Relaxed structures: GeSi2N4

In GeSi2N4, one Ge atom in 4 was replaced by Ga, In or Bi. All runs used one cell of 28 atoms, in which the atoms and the lattice relaxed.

Ga substituting for Ge in GeSi2N4 (Cc), 1 in 4, relaxed in PBEsol (VASP):
28
Lattice="-6.5409 0.0014 0.0163 -0.0106 -4.6701 4.664 -0.0126 4.6928 4.6869" pbc="T T T"
Si -1.64 -0.599 0.618
Ge -4.912 -1.704 1.743
N -4.694 0.101 2.077
N -0.166 2.048 2.248
N -1.846 -0.261 2.357
N -6.39 -2.361 2.658
N -3.109 2.335 2.667
Si -3.276 0.611 2.964
Si -0.815 -1.168 3.493
Si -4.084 3.515 3.525
Ge -3.283 -2.953 4.085
Ga -0.02 1.721 4.094
N -6.339 -0.132 4.428
N -1.828 -2.008 4.611
N -0.213 -4.4 4.668
N -3.492 0.286 4.7
N -5.043 2.684 4.659
N -4.741 -2.32 5.005
N -1.538 2.396 5.025
Si -4.931 -0.596 5.291
Si -5.744 -3.487 5.831
Si -2.48 1.208 5.837
Ge -1.636 -1.7 6.403
N -1.445 0.109 6.735
N -5.122 -0.265 7.036
N -3.474 2.031 6.989
Si -6.559 0.605 7.631
N -3.065 -0.05 9.074

In substituting for Ge in GeSi2N4 (Cc), 1 in 4, relaxed in PBEsol (VASP):
28
Lattice="-6.576 0.002 0.0244 -0.0159 -4.708 4.694 -0.0188 4.7567 4.7428" pbc="T T T"
Si -1.666 -0.566 0.647
Ge -4.925 -1.685 1.798
N -4.728 0.134 2.124
N -0.17 2.124 2.136
N -1.853 -0.235 2.399
N -6.431 -2.403 2.656
N -3.096 2.382 2.711
Si -3.295 0.647 3.013
Si -0.83 -1.221 3.505
Ge -3.307 -2.978 4.117
In -0.038 1.733 4.143
N -6.366 -0.276 4.5
N -1.874 -2.013 4.616
N -0.215 -4.455 4.681
N -3.541 0.306 4.759
N -4.96 2.787 4.768
N -4.735 -2.363 5.06
N -1.676 2.494 5.153
Si -4.952 -0.65 5.365
Si -5.775 -3.518 5.841
Si -2.561 1.251 5.922
Ge -1.664 -1.67 6.396
N -1.468 0.142 6.768
N -5.147 -0.276 7.115
N -3.541 2.054 7.093
Si -6.602 0.614 7.69
Si -4.067 -1.123 8.281
N -3.065 0.01 9.152

Bi substituting for Ge in GeSi2N4 (Cc), 1 in 4, spin-polarized, relaxed in PBEsol (VASP):
28
Lattice="-6.6029 0.0096 0.0238 -0.0101 -4.7454 4.7057 -0.0238 4.797 4.7573" pbc="T T T"
Si -1.686 -0.527 0.665
Ge -4.933 -1.677 1.835
N -4.752 0.157 2.139
N -1.853 -0.217 2.427
N -6.454 -2.432 2.636
N -3.097 2.413 2.723
Si -3.306 0.671 3.031
Si -0.846 -1.279 3.489
Ge -3.319 -2.997 4.128
Bi -0.053 1.737 4.167
N -6.357 -0.386 4.502
N -1.883 -2.037 4.618
N -0.217 -4.495 4.682
N -3.567 0.316 4.78
N -4.94 2.857 4.8
N -4.736 -2.394 5.079
N -1.769 2.568 5.224
Si -4.937 -0.688 5.401
Si -5.786 -3.549 5.828
Si -2.611 1.269 5.96
Ge -1.684 -1.666 6.388
N -0.181 -2.583 6.787
N -1.468 0.156 6.757
N -5.16 -0.279 7.136
N -3.569 2.084 7.128
Si -6.62 0.622 7.698
Si -4.057 -1.108 8.289
N -3.072 0.031 9.171
